HfNiSi (R-3m)

The starting structure is that of NiSi2 (Fm-3m), with 1/2 of the Si replaced by Hf in one ordered arrangement.

Structure relaxed by r2SCAN in our DFT code. Also run on that structure: the hybrid HSE06 (our DFT code). Relaxed separately: PBEsol (our DFT code) and the machine-learned potential MACE-MPA-0.

Computing times, on virtual CPUs of a shared AMD EPYC server
Method | k-points | One run
r2SCAN (our DFT code) | 7×7×7 | 95 s on 1 CPU
r2SCAN (VASP) | 7×7×7 | not given
PBEsol (our DFT code) | 7×7×7 | 63 s on 1 CPU
r2SCAN+rVV10 (our DFT code) | 7×7×7 | 54 s on 1 CPU
HSE12s (our DFT code) | 4×4×4 | 76 s on 2 CPUs
HSE06 (our DFT code) | 4×4×4 | 68 s on 2 CPUs
MACE-MPA-0 | n/a | under 1 s on 1 CPU
One run is the wall time to compute the 12-atom cell from scratch, at fixed geometry with those k-points, plus any analysis of its bands, orbitals and charges, which differs between methods. Semilocal runs correct the energies, forces and stresses of HSE12s (our DFT code) and HSE06 (our DFT code) for a coarse k-mesh, and a single run's time leaves them out.

The properties listed below are for a state with no moment on Ni. The HSE06 k-mesh is coarse, which can put its gap about 0.1 eV off.

The crystal is trigonal (R-3m). Its primitive cell in POSCAR format:
HfNiSi
1.0
2.0396 3.5327 0
4.0792 0 0
-2.0396 -1.1776 -13.4921
Si Ni Hf
4 4 4
Direct
0.4326 0.4326 0.2979
0.6871 0.6871 0.0613
0.3129 0.3129 0.9387
0.5674 0.5674 0.7021
0.878 0.878 0.6341
0.122 0.122 0.3659
0.3705 0.3705 0.1115
0.6295 0.6295 0.8885
0.1942 0.1942 0.5826
0.8058 0.8058 0.4174
0.0596 0.0596 0.1788
0.9404 0.9404 0.8212

Band gap (eV): r2SCAN gives 0.22, HSE06 gives 0.34, PBEsol gives 0.05
Formation energy (eV/atom): r2SCAN gives −0.608, PBEsol gives −0.615, MACE-MPA-0 gives −0.535
Volume per atom (Å³): r2SCAN gives 16.20, PBEsol gives 15.99, MACE-MPA-0 gives 16.25
Harmonic-mean electron mass (m_e): HSE06 gives 0.598
Harmonic-mean hole mass (m_e): HSE06 gives 0.89
Highest TO phonon at Γ (cm⁻¹): PBEsol gives 364, MACE-MPA-0 gives 307

At 0 K, PBEsol finds it unstable against strain.